Relaxed structures: TaSnPt2Se8

In TaSnPt2Se8, every Se atom was replaced by S or Te. Each began in the structure of TaSnPt2Se8, and the atoms and the lattice relaxed within its symmetry.

TaSnPt2Se8 (P2/m), unstable to distortion according to a learned potential, relaxed in rev-vdW-DF2 (VASP):
{"group": "P2/m", "cell": {"a": 5.65, "b": 7.668, "c": 6.355, "beta": 90.76}, "sites": [["Pt", "2i", 0, 0.2474, 0], ["Se", "2m", 0.2519, 0, 0.1607], ["Se", "2n", 0.2506, 0.5, 0.1357], ["Se", "4o", 0.2699, 0.236, 0.6757], ["Sn", "1f", 0, 0.5, 0.5], ["Ta", "1c", 0, 0, 0.5]]}

TaSnPt2Se8 (P2/m), unstable to distortion according to a learned potential, relaxed in vdW-DF-C09 (SIESTA):
{"group": "P2/m", "cell": {"a": 5.66, "b": 7.657, "c": 6.338, "beta": 90.91}, "sites": [["Pt", "2i", 0, 0.2467, 0], ["Se", "2m", 0.2558, 0, 0.1631], ["Se", "2n", 0.2543, 0.5, 0.137], ["Se", "4o", 0.272, 0.2355, 0.6748], ["Sn", "1f", 0, 0.5, 0.5], ["Ta", "1c", 0, 0, 0.5]]}

TaSnPt2S8 (P2/m), unstable to distortion according to a learned potential, relaxed in rev-vdW-DF2 (VASP):
{"group": "P2/m", "cell": {"a": 5.478, "b": 7.29, "c": 6.072, "beta": 90.73}, "sites": [["Pt", "2i", 0, 0.2472, 0], ["S", "2m", 0.2444, 0, 0.1601], ["S", "2n", 0.2412, 0.5, 0.1396], ["S", "4o", 0.2597, 0.2377, 0.677], ["Sn", "1f", 0, 0.5, 0.5], ["Ta", "1c", 0, 0, 0.5]]}

TaSnPt2S8 (P2/m), unstable to distortion according to a learned potential, relaxed in vdW-DF-C09 (SIESTA):
{"group": "P2/m", "cell": {"a": 5.319, "b": 7.291, "c": 6.05, "beta": 91.01}, "sites": [["Pt", "2i", 0, 0.2467, 0], ["S", "2m", 0.2531, 0, 0.1621], ["S", "2n", 0.251, 0.5, 0.1393], ["S", "4o", 0.2697, 0.236, 0.6771], ["Sn", "1f", 0, 0.5, 0.5], ["Ta", "1c", 0, 0, 0.5]]}

TaSnPt2Te8 (P2/m), unstable to distortion according to a learned potential, relaxed in rev-vdW-DF2 (VASP):
{"group": "P2/m", "cell": {"a": 5.781, "b": 8.264, "c": 6.984, "beta": 90.26}, "sites": [["Pt", "2i", 0, 0.2496, 0], ["Sn", "1f", 0, 0.5, 0.5], ["Ta", "1c", 0, 0, 0.5], ["Te", "2m", 0.2498, 0, 0.1568], ["Te", "2n", 0.2574, 0.5, 0.1342], ["Te", "4o", 0.2811, 0.233, 0.6745]]}

TaSnPt2Te8 (P2/m), unstable to distortion according to a learned potential, relaxed in vdW-DF-C09 (SIESTA):
{"group": "P2/m", "cell": {"a": 5.806, "b": 8.259, "c": 6.918, "beta": 90.59}, "sites": [["Pt", "2i", 0, 0.2484, 0], ["Sn", "1f", 0, 0.5, 0.5], ["Ta", "1c", 0, 0, 0.5], ["Te", "2m", 0.254, 0, 0.1588], ["Te", "2n", 0.2601, 0.5, 0.1354], ["Te", "4o", 0.2834, 0.2332, 0.674]]}

TaSnPt2S8 (P2/m), held on the lattice of TaSnPt2Se8, relaxed in r2SCAN+D3(BJ) (VASP):
{"group": "P2/m", "cell": {"a": 5.799, "b": 7.576, "c": 6.319, "beta": 90.61}, "sites": [["Pt", "2i", 0, 0.2495, 0], ["S", "2m", 0.215, 0, 0.1596], ["S", "2n", 0.215, 0.5, 0.14], ["S", "4o", 0.2293, 0.2371, 0.6802], ["Sn", "1f", 0, 0.5, 0.5], ["Ta", "1c", 0, 0, 0.5]]}

TaSnPt2S8 (P2/m), held on the lattice of TaSnPt2Se8, relaxed in rev-vdW-DF2 (VASP):
{"group": "P2/m", "cell": {"a": 5.65, "b": 7.668, "c": 6.355, "beta": 90.76}, "sites": [["Pt", "2i", 0, 0.2487, 0], ["S", "2m", 0.2217, 0, 0.1601], ["S", "2n", 0.2224, 0.5, 0.1337], ["S", "4o", 0.237, 0.2341, 0.6806], ["Sn", "1f", 0, 0.5, 0.5], ["Ta", "1c", 0, 0, 0.5]]}

TaSnPt2S8 (P2/m), held on the lattice of TaSnPt2Se8, relaxed in vdW-DF-C09 (SIESTA):
{"group": "P2/m", "cell": {"a": 5.661, "b": 7.657, "c": 6.337, "beta": 90.91}, "sites": [["Pt", "2i", 0, 0.2478, 0], ["S", "2m", 0.2245, 0, 0.1619], ["S", "2n", 0.2253, 0.5, 0.1319], ["S", "4o", 0.2391, 0.2323, 0.6806], ["Sn", "1f", 0, 0.5, 0.5], ["Ta", "1c", 0, 0, 0.5]]}
